Crystal record: BaVZnF6 (P312)

This crystal was modelled from SrVZnF6 (P312) by replacing Sr by Ba.

How was it computed?
We optimised the atoms and lattice with plane-wave HSE06 in our DFT code, keeping the symmetry. For comparison we relaxed it with r2SCAN (our DFT code) and the machine-learned potential MACE-MPA-0+D3(BJ).

Computing times, on virtual CPUs of a shared AMD EPYC server
Method | k-points | One run
HSE06 (our DFT code) | 5×5×5 | 2.9 min on 4 CPUs
r2SCAN (our DFT code) | 5×5×5 | 87 s on 1 CPU
r2SCAN+D3(BJ) (our DFT code) | 5×5×5 | 60 s on 1 CPU
TASK (VASP) | 5×5×5 | not given
ωB97X (VASP) | 3×3×3 | not given
MACE-MPA-0+D3(BJ) | n/a | under 1 s on 1 CPU
PBEsol+DMFT (w2dynamics) | 8×8×8 | not given
One run is the wall time to compute the 9-atom cell from scratch, at fixed geometry with those k-points, plus any analysis of its bands, orbitals and charges, which differs between methods. DMFT's k-points and times are for primitive cells, which can have fewer atoms, and one run covers its bands and all the iterations of its loop.

Bulk BaVZnF6 was computed with parallel spins. At its relaxed geometry under PBEsol, the lower of two antiparallel starts ends within 15 meV per magnetic atom, so the true order is left open.

Where are the atoms?
data_BaVZnF6
_symmetry_space_group_name_H-M 'P312'
_symmetry_Int_Tables_number 149
_cell_length_a 5.479
_cell_length_b 5.479
_cell_length_c 5.551
_cell_angle_alpha 90
_cell_angle_beta 90
_cell_angle_gamma 120
loop_
_atom_site_label
_atom_site_fract_x
_atom_site_fract_y
_atom_site_fract_z
F1 0.0052 0.3728 0.2974
V1 0.6667 0.3333 0.5
Zn1 0.3333 0.6667 0.5
Ba1 0 0 0

What does the calculation predict?
Property | HSE06 | r2SCAN | MACE-MPA-0+D3(BJ)
Band gap (eV) | 2.76 | 1.24 | n/a
Formation energy (eV/atom) | −3.265 | −3.259 | n/a
Spin moment per atom (μB) | 0.33 | 0.33 | n/a
Volume per atom (Å³) | 16.03 | 15.84 | 16.22
Bulk modulus (GPa) | n/a | n/a | 61

ωB97X typically makes a semiconductor's gap 4.2 eV too wide. The hybrid ωB97X in the program VASP disagrees on the band gap, giving 7.54 eV. LDA in the program GPAW disagrees on the band gap, giving 0.09 eV. Dynamical mean-field theory (PBEsol+DMFT in w2dynamics; U = 5.8 eV and J = 0.64 eV on V d; a static U of 12 eV on F p) describes the paramagnet at 600 K. Such results depend on U and J, and a gap is typically 0.6 eV off. The paramagnet is an insulator, whose states are 98% V d just below the gap and 0% just above. It has a gap of about 2.1 eV and unscreened d moments of up to 3.0 μB.

What is known of its stability?
At 0 K, HSE06 finds no imaginary vibration at the zone centre, though MACE-MPA-0+D3(BJ) finds it unstable, with imaginary vibration in a supercell of 72 atoms (down to 27i cm⁻¹).